Relaxed structures: MnPS3

In MnPS3, one Mn atom in 6 was replaced by Co or Sn. All runs used one cell of 30 atoms, in which the atoms and the lattice relaxed.

MnPS3 (C2/m), spin-polarized, relaxed in r2SCAN+rVV10 (VASP):
{"group": "C2/m", "cell": {"a": 6.024, "b": 10.441, "c": 6.769, "beta": 107.08}, "sites": [["Mn", "4g", 0, 0.3324, 0], ["P", "4i", 0.0562, 0, 0.1696], ["S", "4i", 0.2435, 0, 0.7518], ["S", "8j", 0.2449, 0.1624, 0.2502]]}

Co substituting for Mn in MnPS3 (C2/m), 1 in 6, spin-polarized, relaxed in r2SCAN+rVV10 (VASP):
{"group": "C2", "cell": {"a": 13.05, "b": 10.396, "c": 10.26, "beta": 119.97}, "sites": [["Co", "2b", 0, 0.6662, 0.5], ["Mn", "2b", 0, 0.0047, 0.5], ["Mn", "4c", 0.1657, 0.1657, 0.8334], ["Mn", "4c", 0.1689, 0.4986, 0.8371], ["P", "4c", 0.0756, 0.3365, 0.4812], ["P", "4c", 0.0898, 0.8316, 0.8493], ["P", "4c", 0.2407, 0.832, 0.8112], ["S", "4c", 0, 0.9955, 0.7527], ["S", "4c", 0.0025, 0.3339, 0.2546], ["S", "4c", 0.0026, 0.6676, 0.7467], ["S", "4c", 0.1617, 0.5018, 0.5811], ["S", "4c", 0.162, 0.831, 0.5834], ["S", "4c", 0.1629, 0.8302, 0.076], ["S", "4c", 0.167, 0.1743, 0.5813], ["S", "4c", 0.1675, 0.1703, 0.0873], ["S", "4c", 0.1693, 0.4954, 0.0908]]}

Co substituting for Mn in MnPS3 (C2/m), 1 in 6, spin-polarized, relaxed in rev-vdW-DF2 (VASP):
{"group": "C2", "cell": {"a": 12.847, "b": 10.338, "c": 10.182, "beta": 119.73}, "sites": [["Co", "2b", 0, 0.6657, 0.5], ["Mn", "2b", 0, 0.0074, 0.5], ["Mn", "4c", 0.1657, 0.1649, 0.8331], ["Mn", "4c", 0.1696, 0.4985, 0.8386], ["P", "4c", 0.0776, 0.3379, 0.4816], ["P", "4c", 0.0876, 0.8307, 0.8486], ["P", "4c", 0.2419, 0.832, 0.8098], ["S", "4c", 0.0009, 0.3349, 0.2506], ["S", "4c", 0.0009, 0.6634, 0.7434], ["S", "4c", 0.0027, 0.9978, 0.2503], ["S", "4c", 0.1603, 0.8319, 0.5788], ["S", "4c", 0.1634, 0.8301, 0.0791], ["S", "4c", 0.1641, 0.5055, 0.584], ["S", "4c", 0.166, 0.1667, 0.0858], ["S", "4c", 0.1666, 0.4976, 0.0885], ["S", "4c", 0.169, 0.1717, 0.5825]]}

Sn substituting for Mn in MnPS3 (C2/m), 1 in 6, spin-polarized, relaxed in r2SCAN+rVV10 (VASP):
{"group": "C2", "cell": {"a": 13.166, "b": 10.615, "c": 10.421, "beta": 119.55}, "sites": [["Mn", "2b", 0, 0.0026, 0.5], ["Mn", "4c", 0.1665, 0.4996, 0.8341], ["Mn", "4c", 0.1686, 0.1663, 0.8338], ["P", "4c", 0.0759, 0.3281, 0.4821], ["P", "4c", 0.0938, 0.8354, 0.8581], ["P", "4c", 0.2436, 0.8364, 0.8188], ["S", "4c", 0.0017, 0.3327, 0.2587], ["S", "4c", 0.0047, 0.9943, 0.756], ["S", "4c", 0.0049, 0.6732, 0.7767], ["S", "4c", 0.1614, 0.1653, 0.5768], ["S", "4c", 0.1668, 0.4955, 0.0793], ["S", "4c", 0.1689, 0.8391, 0.0817], ["S", "4c", 0.1708, 0.1736, 0.088], ["S", "4c", 0.177, 0.4779, 0.5883], ["S", "4c", 0.18, 0.8485, 0.5987], ["Sn", "2b", 0, 0.6657, 0.5]]}

Sn substituting for Mn in MnPS3 (C2/m), 1 in 6, spin-polarized, relaxed in rev-vdW-DF2 (VASP):
{"group": "C2", "cell": {"a": 13.045, "b": 10.581, "c": 10.368, "beta": 119.39}, "sites": [["Mn", "2b", 0, 0.0056, 0.5], ["Mn", "4c", 0.1684, 0.1657, 0.8332], ["Mn", "4c", 0.1687, 0.4987, 0.8385], ["P", "4c", 0.0773, 0.3292, 0.4821], ["P", "4c", 0.0919, 0.8346, 0.8575], ["P", "4c", 0.2442, 0.836, 0.8175], ["S", "4c", 0.0009, 0.333, 0.2555], ["S", "4c", 0.0029, 0.9964, 0.7543], ["S", "4c", 0.0032, 0.6693, 0.7776], ["S", "4c", 0.1631, 0.1638, 0.5788], ["S", "4c", 0.166, 0.4978, 0.079], ["S", "4c", 0.1691, 0.1714, 0.0866], ["S", "4c", 0.1698, 0.8382, 0.0843], ["S", "4c", 0.1794, 0.8511, 0.5948], ["S", "4c", 0.1808, 0.4794, 0.5926], ["Sn", "2b", 0, 0.6651, 0.5]]}
